Orthorhombic Mg4Bi2AsPO12 from first principles

This crystal was modelled from Mg2BiPO6 (Cmcm) by replacing 50% of the P by As in an ordered pattern.

Method
Structure relaxed by r2SCAN in our DFT code. Also run on that structure: the hybrid HSE06 (our DFT code) and the hybrid HISS+SOC (our DFT code). Relaxed separately: PBEsol (our DFT code).

Computing times, on virtual CPUs of a shared Intel Xeon server
Method | k-points | One run
r2SCAN (our DFT code) | 3×3×4 | 2.1 min on 1 CPU
PBEsol (our DFT code) | 3×3×4 | 1.9 min on 1 CPU
r2SCAN+D3(BJ) (our DFT code) | 3×3×4 | 2 min on 1 CPU
mTASK (VASP) | 3×3×4 | not given
HSE06 (our DFT code) | 2×2×2 | 3.2 min on 1 CPU
HISS+SOC (our DFT code) | 2×2×2 | 11 min on 2 CPUs
One run is the wall time to compute the 20-atom cell from scratch, at fixed geometry with those k-points, plus any analysis of its bands, orbitals and charges, which differs between methods.

The formation energy's elemental references include orthorhombic P. HISS is a doubly range-separated hybrid on PBE, with exact exchange only at middle range.

Structure
The crystal is orthorhombic, Amm2 (No. 38), with a = 5.343 Å, b = 7.854 Å, c = 12.087 Å. Its sites are O 8f (0.249, 0.330, 0.4988), 4c (0.260, 0, 0.6251), 4c (0.257, 0, 0.3845), 4d (0, 0.178, 0.2285), 4e (1/2, 0.339, 0.2698); Mg 4d (0, 0.308, 0.0922), 4e (1/2, 0.199, 0.4040); As 2a (0, 0, 0.3027); P 2b (1/2, 0, 0.6987); Bi 2a (0, 0, 0.9024), 2b (1/2, 0, 0.0928). Mg has 5 O at 1.94 to 2.09 Å; Bi has 4 O at 2.21 to 2.22 Å; As has 4 O at 1.66 to 1.69 Å.

Properties
Band gap (eV): r2SCAN gives 4.17, HSE06 gives 4.95, PBEsol gives 3.54, HISS+SOC gives 5.08
Formation energy (eV/atom): r2SCAN gives −2.284, PBEsol gives −2.144
Volume per atom (Å³): r2SCAN gives 12.68, PBEsol gives 12.71
Harmonic-mean electron mass (m_e): r2SCAN gives 0.820, PBEsol gives 0.779
Mean electronic permittivity: r2SCAN gives 3.37, PBEsol gives 3.64

In r2SCAN the gap is direct; the valence edge is mainly O p; the conduction edge is mainly Bi p.

Stability
At 0 K, r2SCAN finds a vibration that is very soft or unstable.